Relaxed structures: CeNi4Cd

A uniaxial stress strained CeNi4Cd along [001]. Positive strain is tensile. The atoms and the rest of the lattice relaxed, so that the only stress is the imposed one.

CeNi4Cd (F-43m), relaxed in PBE (VASP):
{"group": "F-43m", "cell": {"a": 7.088}, "sites": [["Cd", "4b", 0, 0, 0.5], ["Ce", "4d", 0.25, 0.25, 0.75], ["Ni", "16e", 0.126, 0.126, 0.126]]}

CeNi4Cd (F-43m), -1.5% uniaxial strain along [001], relaxed in PBE (VASP):
{"group": "I-4m2", "cell": {"a": 5.04, "c": 6.981}, "sites": [["Cd", "2b", 0, 0, 0.5], ["Ce", "2c", 0, 0.5, 0.25], ["Ni", "8i", 0, 0.2519, 0.8739]]}

CeNi4Cd (F-43m), -0.75% uniaxial strain along [001], relaxed in PBE (VASP):
{"group": "I-4m2", "cell": {"a": 5.026, "c": 7.034}, "sites": [["Cd", "2b", 0, 0, 0.5], ["Ce", "2d", 0, 0.5, 0.75], ["Ni", "8i", 0, 0.2519, 0.126]]}

CeNi4Cd (F-43m), +0.75% uniaxial strain along [001], relaxed in PBE (VASP):
{"group": "I-4m2", "cell": {"a": 4.998, "c": 7.141}, "sites": [["Cd", "2b", 0, 0, 0.5], ["Ce", "2c", 0, 0.5, 0.25], ["Ni", "8i", 0, 0.252, 0.8741]]}

CeNi4Cd (F-43m), +1.5% uniaxial strain along [001], relaxed in PBE (VASP):
{"group": "I-4m2", "cell": {"a": 4.985, "c": 7.194}, "sites": [["Cd", "2b", 0, 0, 0.5], ["Ce", "2c", 0, 0.5, 0.25], ["Ni", "8i", 0, 0.2521, 0.8742]]}

CeNi4Cd (F-43m), +1.5% uniaxial strain along [001], other dimensions held, relaxed in PBE (VASP):
{"group": "I-4m2", "cell": {"a": 5.012, "c": 7.194}, "sites": [["Cd", "2b", 0, 0, 0.5], ["Ce", "2c", 0, 0.5, 0.25], ["Ni", "8i", 0, 0.2521, 0.8741]]}
